Relaxed structures: MgB7

In MgB7, one B atom in 28 (site 1 of 5) was replaced by Zn or Hg. All runs used one cell of 32 atoms, in which the atoms and the lattice relaxed.

MgB7 (Imma), relaxed in r2SCAN (our DFT code):
{"group": "Imma", "cell": {"a": 5.957, "b": 10.436, "c": 8.1}, "sites": [["B", "8h", 0, 0.0825, 0.1761], ["B", "8h", 0, 0.1411, 0.3843], ["B", "8h", 0, 0.1662, 0.9755], ["B", "16j", 0.1557, 0.0637, 0.8368], ["B", "16j", 0.2468, 0.078, 0.0447], ["Mg", "4c", 0.25, 0.25, 0.25], ["Mg", "4e", 0, 0.25, 0.6348]]}

MgB7 (Imma), relaxed in PBEsol (GPAW):
{"group": "Imma", "cell": {"a": 5.951, "b": 10.407, "c": 8.074}, "sites": [["B", "8h", 0, 0.0825, 0.1769], ["B", "8h", 0, 0.1418, 0.3852], ["B", "8h", 0, 0.1661, 0.976], ["B", "16j", 0.1554, 0.0638, 0.8365], ["B", "16j", 0.2468, 0.078, 0.0449], ["Mg", "4c", 0.25, 0.25, 0.25], ["Mg", "4e", 0, 0.25, 0.6373]]}

MgB7 (Imma), relaxed in BEEF-vdW (VASP):
{"group": "Imma", "cell": {"a": 5.97, "b": 10.452, "c": 8.104}, "sites": [["B", "8h", 0, 0.0824, 0.1766], ["B", "8h", 0, 0.1407, 0.3851], ["B", "8h", 0, 0.1664, 0.9757], ["B", "16j", 0.1557, 0.064, 0.8364], ["B", "16j", 0.2468, 0.078, 0.0446], ["Mg", "4c", 0.25, 0.25, 0.25], ["Mg", "4e", 0, 0.25, 0.6362]]}

MgB7 (Imma), relaxed in LDA+SOC (our DFT code):
{"group": "Imma", "cell": {"a": 5.901, "b": 10.306, "c": 8.005}, "sites": [["B", "8h", 0, 0.0826, 0.1768], ["B", "8h", 0, 0.1427, 0.3852], ["B", "8h", 0, 0.166, 0.9761], ["B", "16j", 0.1553, 0.0639, 0.8367], ["B", "16j", 0.2466, 0.0781, 0.0449], ["Mg", "4c", 0.25, 0.25, 0.25], ["Mg", "4e", 0, 0.25, 0.6374]]}

Zn substituting for B (site 1 of 5) in MgB7 (Imma), 1 in 28, relaxed in r2SCAN (our DFT code):
32
Lattice="-6.0212 0 0 -3.0106 -5.3392 -4.1658 -3.0106 -5.2166 4.0074" pbc="T T T"
B -7.982 -6.17 -2.891
B -4.061 -6.17 -2.891
Zn -3.011 -4.525 -2.43
B -6.021 -4.41 -1.519
B -6.954 -5.946 -1.426
B -5.088 -5.946 -1.426
Mg -9.032 -7.997 -1.271
B -3.011 -1.604 -0.932
B -3.011 -3.506 -0.702
B -7.501 -4.415 -0.45
B -4.541 -4.415 -0.45
B -6.021 -8.793 -0.416
B -4.523 -0.841 -0.408
B -1.498 -0.841 -0.408
B -6.021 -7.024 -0.305
B -10.5 -9.759 0.131
B -7.563 -9.759 0.131
B -6.021 -3.539 0.107
B -6.021 -1.802 0.183
B -7.506 -6.073 0.252
B -4.537 -6.073 0.252
B -9.032 -9.076 0.772
B -9.032 -6.695 0.8
B -6.957 -4.609 1.234
B -5.086 -4.609 1.234
B -6.021 -6.134 1.31
Mg -3.011 -2.474 1.329
Mg -10.491 -7.838 1.899
Mg -7.573 -7.838 1.899
B -9.032 -6.101 2.553
B -8.071 -4.563 2.654
B -3.971 -4.563 2.654

Zn substituting for B (site 1 of 5) in MgB7 (Imma), 1 in 28, relaxed in PBEsol (GPAW):
32
Lattice="-6.0075 0 0 -3.0037 -5.3281 -4.1554 -3.0037 -5.2024 3.993" pbc="T T T"
B -7.962 -6.163 -2.889
B -4.053 -6.163 -2.889
Zn -3.004 -4.528 -2.398
B -6.007 -4.399 -1.522
B -6.938 -5.931 -1.426
B -5.077 -5.931 -1.426
Mg -9.011 -7.976 -1.286
B -3.004 -1.601 -0.925
B -3.004 -3.491 -0.686
B -7.484 -4.405 -0.454
B -4.531 -4.405 -0.454
B -6.007 -8.775 -0.409
B -4.514 -0.837 -0.414
B -1.493 -0.837 -0.414
B -6.007 -7.005 -0.299
B -10.479 -9.739 0.13
B -7.543 -9.739 0.13
B -6.007 -3.53 0.098
B -6.007 -1.795 0.171
B -7.486 -6.056 0.252
B -4.528 -6.056 0.252
B -9.011 -9.049 0.762
B -9.011 -6.683 0.789
B -6.941 -4.592 1.23
B -5.074 -4.592 1.23
B -6.007 -6.113 1.312
Mg -3.004 -2.476 1.341
Mg -10.471 -7.821 1.886
Mg -7.552 -7.821 1.886
B -9.011 -6.084 2.532
B -8.057 -4.549 2.642
B -3.958 -4.549 2.642

Zn substituting for B (site 1 of 5) in MgB7 (Imma), 1 in 28, relaxed in BEEF-vdW (VASP):
32
Lattice="-6.0326 0 0 -3.0163 -5.3562 -4.1773 -3.0163 -5.2256 4.0087" pbc="T T T"
B -7.987 -6.203 -2.903
B -4.079 -6.203 -2.903
Zn -3.016 -4.552 -2.412
B -6.033 -4.421 -1.53
B -6.967 -5.96 -1.436
B -5.098 -5.96 -1.436
Mg -9.049 -8.016 -1.291
B -3.016 -1.607 -0.931
B -3.016 -3.503 -0.683
B -7.515 -4.421 -0.453
B -4.55 -4.421 -0.453
B -6.033 -8.814 -0.426
B -4.53 -0.843 -0.413
B -1.503 -0.843 -0.413
B -6.033 -7.043 -0.308
B -10.519 -9.785 0.117
B -7.579 -9.785 0.117
B -6.033 -3.544 0.101
B -7.519 -6.084 0.246
B -4.546 -6.084 0.246
B -6.033 -1.81 0.181
B -9.049 -9.106 0.758
B -9.049 -6.699 0.788
B -6.969 -4.618 1.234
B -5.096 -4.618 1.234
B -6.033 -6.147 1.309
Mg -3.016 -2.481 1.347
Mg -10.509 -7.854 1.889
Mg -7.588 -7.854 1.889
B -9.049 -6.112 2.547
B -8.085 -4.571 2.648
B -3.98 -4.571 2.648

Zn substituting for B (site 1 of 5) in MgB7 (Imma), 1 in 28, relaxed in LDA+SOC (our DFT code):
32
Lattice="-5.9575 0 0 -2.9788 -5.2759 -4.1186 -2.9788 -5.1517 3.958" pbc="T T T"
B -7.899 -6.102 -2.861
B -4.016 -6.102 -2.861
Zn -2.979 -4.476 -2.386
B -5.958 -4.356 -1.508
B -6.879 -5.875 -1.412
B -5.036 -5.875 -1.412
Mg -8.936 -7.906 -1.279
B -2.979 -1.588 -0.916
B -2.979 -3.459 -0.683
B -7.42 -4.365 -0.45
B -4.495 -4.365 -0.45
B -5.958 -8.689 -0.409
B -4.479 -0.828 -0.409
B -1.479 -0.828 -0.409
B -5.958 -6.936 -0.296
B -10.392 -9.64 0.129
B -7.481 -9.64 0.129
B -5.958 -3.497 0.096
B -5.958 -1.775 0.168
B -7.423 -6.001 0.251
B -4.492 -6.001 0.251
B -8.936 -8.944 0.756
B -8.936 -6.634 0.781
B -6.882 -4.547 1.218
B -5.033 -4.547 1.218
B -5.958 -6.056 1.301
Mg -2.979 -2.448 1.327
Mg -10.383 -7.744 1.879
Mg -7.489 -7.744 1.879
B -8.936 -6.025 2.51
B -7.991 -4.502 2.62
B -3.924 -4.502 2.62

Hg substituting for B (site 1 of 5) in MgB7 (Imma), 1 in 28, relaxed in r2SCAN (our DFT code):
32
Lattice="-6.0571 0 0 -3.0285 -5.4388 -4.2551 -3.0285 -5.2739 4.0426" pbc="T T T"
B -7.982 -6.357 -2.957
B -4.132 -6.357 -2.957
Hg -3.029 -4.499 -2.552
Mg -7.471 -2.613 -2.015
Mg -4.643 -2.613 -2.015
B -6.057 -4.496 -1.558
B -6.981 -6.042 -1.467
B -5.133 -6.042 -1.467
Mg -9.086 -8.014 -1.299
B -3.029 -1.596 -0.966
B -6.057 -8.89 -0.663
B -3.029 -3.571 -0.633
B -6.057 -7.135 -0.39
B -7.543 -4.494 -0.429
B -4.571 -4.494 -0.429
B -4.534 -0.845 -0.393
B -1.523 -0.845 -0.393
B -10.484 -9.884 -0.028
B -7.688 -9.884 -0.028
B -6.057 -3.62 0.099
B -7.543 -6.187 0.228
B -4.571 -6.187 0.228
B -6.057 -1.849 0.213
B -9.086 -9.163 0.739
B -9.086 -6.799 0.791
B -6.977 -4.737 1.23
B -5.138 -4.737 1.23
B -6.057 -6.272 1.292
Mg -3.029 -2.48 1.313
B -9.086 -6.163 2.585
B -8.099 -4.632 2.625
B -4.015 -4.632 2.625

Hg substituting for B (site 1 of 5) in MgB7 (Imma), 1 in 28, relaxed in PBEsol (GPAW):
32
Lattice="-6.0511 0 0 -3.0255 -5.4197 -4.2405 -3.0255 -5.2526 4.0249" pbc="T T T"
B -7.942 -6.342 -2.96
B -4.161 -6.342 -2.96
Hg -3.026 -4.534 -2.503
Mg -7.471 -2.607 -2.038
Mg -4.631 -2.607 -2.038
B -6.051 -4.469 -1.553
B -6.969 -6.015 -1.464
B -5.133 -6.015 -1.464
Mg -9.077 -8.024 -1.335
B -3.026 -1.601 -0.962
B -6.051 -8.861 -0.629
B -3.026 -3.535 -0.621
B -6.051 -7.103 -0.372
B -7.532 -4.468 -0.434
B -4.57 -4.468 -0.434
B -4.531 -0.842 -0.408
B -1.52 -0.842 -0.408
B -10.477 -9.853 -0.019
B -7.677 -9.853 -0.019
B -6.051 -3.596 0.095
B -7.534 -6.153 0.227
B -4.568 -6.153 0.227
B -6.051 -1.833 0.21
B -9.077 -9.129 0.732
B -9.077 -6.766 0.772
B -6.971 -4.704 1.227
B -5.131 -4.704 1.227
B -6.051 -6.235 1.29
Mg -3.026 -2.491 1.34
B -9.077 -6.14 2.563
B -8.098 -4.61 2.619
B -4.004 -4.61 2.619

Hg substituting for B (site 1 of 5) in MgB7 (Imma), 1 in 28, relaxed in BEEF-vdW (VASP):
32
Lattice="-6.0726 0 0 -3.0363 -5.4567 -4.2678 -3.0363 -5.2817 4.0424" pbc="T T T"
B -7.975 -6.398 -2.972
B -4.17 -6.398 -2.972
Hg -3.036 -4.542 -2.541
Mg -7.487 -2.619 -2.032
Mg -4.658 -2.619 -2.032
B -6.073 -4.503 -1.566
B -6.996 -6.056 -1.478
B -5.149 -6.056 -1.478
Mg -9.109 -8.034 -1.325
B -3.036 -1.605 -0.969
B -6.073 -8.91 -0.672
B -3.036 -3.565 -0.618
B -6.073 -7.153 -0.391
B -7.561 -4.496 -0.433
B -4.584 -4.496 -0.433
B -4.542 -0.847 -0.4
B -1.53 -0.847 -0.4
B -10.502 -9.909 -0.048
B -7.716 -9.909 -0.048
B -6.073 -3.622 0.095
B -7.561 -6.195 0.22
B -4.584 -6.195 0.22
B -6.073 -1.856 0.221
B -9.109 -9.194 0.724
B -9.109 -6.794 0.776
B -6.994 -4.744 1.229
B -5.151 -4.744 1.229
B -6.073 -6.285 1.288
Mg -3.036 -2.493 1.334
B -9.109 -6.171 2.581
B -8.116 -4.639 2.621
B -4.029 -4.639 2.621

Hg substituting for B (site 1 of 5) in MgB7 (Imma), 1 in 28, relaxed in LDA+SOC (our DFT code):
32
Lattice="-5.9967 0 0 -2.9984 -5.368 -4.2015 -2.9984 -5.2058 3.9923" pbc="T T T"
B -7.894 -6.275 -2.924
B -4.1 -6.275 -2.924
Hg -2.998 -4.461 -2.505
Mg -7.401 -2.581 -2.001
Mg -4.593 -2.581 -2.001
B -5.997 -4.431 -1.539
B -6.908 -5.962 -1.448
B -5.086 -5.962 -1.448
Mg -8.995 -7.95 -1.312
B -2.998 -1.583 -0.951
B -5.997 -8.777 -0.632
B -2.998 -3.517 -0.619
B -5.997 -7.037 -0.371
B -7.464 -4.436 -0.429
B -4.53 -4.436 -0.429
B -4.494 -0.833 -0.398
B -1.503 -0.833 -0.398
B -10.385 -9.757 -0.016
B -7.605 -9.757 -0.016
B -5.997 -3.568 0.093
B -7.465 -6.103 0.229
B -4.529 -6.103 0.229
B -5.997 -1.815 0.2
B -8.995 -9.034 0.73
B -8.995 -6.723 0.772
B -6.907 -4.664 1.217
B -5.087 -4.664 1.217
B -5.997 -6.183 1.282
Mg -2.998 -2.453 1.315
B -8.995 -6.084 2.542
B -8.026 -4.569 2.597
B -3.967 -4.569 2.597
